Relaxed structures: MgTiO3

In MgTiO3, every Mg atom was replaced by Ge, Cd or Ba. Each began in the structure of MgTiO3, and the atoms and the lattice relaxed within its symmetry.

GeTiO3 (R-3), relaxed in PBE (VASP):
{"group": "R-3", "cell": {"a": 5.043, "c": 21.347}, "sites": [["Ge", "6c", 0, 0, 0.4039], ["O", "18f", 0.0009, 0.6582, 0.5503], ["Ti", "6c", 0, 0, 0.1735]]}

BaTiO3 (R-3), relaxed in PBE (VASP):
{"group": "R-3", "cell": {"a": 5.497, "c": 17.064}, "sites": [["Ba", "6c", 0, 0, 0.3756], ["O", "18f", 0.0044, 0.5586, 0.4306], ["Ti", "6c", 0, 0, 0.1561]]}

CdTiO3 (R-3), held on the lattice of MgTiO3, relaxed in PBE (VASP):
{"group": "R-3", "cell": {"a": 5.096, "c": 14.023}, "sites": [["Cd", "6c", 0, 0, 0.37], ["O", "18f", 0.0142, 0.3984, 0.4219], ["Ti", "6c", 0, 0, 0.15]]}
